Relaxed structures: Al3GaSb4

In Al3GaSb4, a fraction x of the Sb atoms was replaced by As. Every composition used one cell of 8 atoms with 4 of these sites, and the atoms and the lattice relaxed.

Al3GaSb3As (R3m), relaxed in r2SCAN (VASP):
{"group": "R3m", "cell": {"a": 8.554, "c": 10.476}, "sites": [["Al", "9b", 0.0147, 0.5074, 0.4973], ["As", "3a", 0, 0, 0.7487], ["Ga", "3a", 0, 0, 0.5066], ["Sb", "9b", 0.001, 0.5005, 0.7509]]}

Al3GaSb3As (R3m), relaxed in LDA (GPAW):
{"group": "R3m", "cell": {"a": 8.448, "c": 10.343}, "sites": [["Al", "9b", 0.0143, 0.5071, 0.4975], ["As", "3a", 0, 0, 0.7482], ["Ga", "3a", 0, 0, 0.506], ["Sb", "9b", 0.0009, 0.5004, 0.7511]]}

Al3GaSb2As2 (Cmm2), relaxed in r2SCAN (VASP):
{"group": "Cmm2", "cell": {"a": 8.371, "b": 8.377, "c": 5.933}, "sites": [["Al", "2b", 0, 0.5, 0.4772], ["Al", "4c", 0.25, 0.25, 0.0193], ["As", "4e", 0, 0.249, 0.2493], ["Ga", "2a", 0, 0, 0.4863], ["Sb", "4d", 0.2485, 0.5, 0.7495]]}

Al3GaSb2As2 (Cmm2), relaxed in LDA (GPAW):
{"group": "Cmm2", "cell": {"a": 8.283, "b": 8.287, "c": 5.866}, "sites": [["Al", "2b", 0, 0.5, 0.4776], ["Al", "4c", 0.25, 0.25, 0.0185], ["As", "4e", 0, 0.2486, 0.2495], ["Ga", "2a", 0, 0, 0.4877], ["Sb", "4d", 0.2484, 0.5, 0.7494]]}

Al3GaSbAs3 (R3m), relaxed in LDA (GPAW):
{"group": "R3m", "cell": {"a": 8.133, "c": 9.95}, "sites": [["Al", "9b", 0.013, 0.5065, 0.4976], ["As", "9b", 0.0003, 0.5002, 0.2507], ["Ga", "3a", 0, 0, 0.5062], ["Sb", "3a", 0, 0, 0.2486]]}
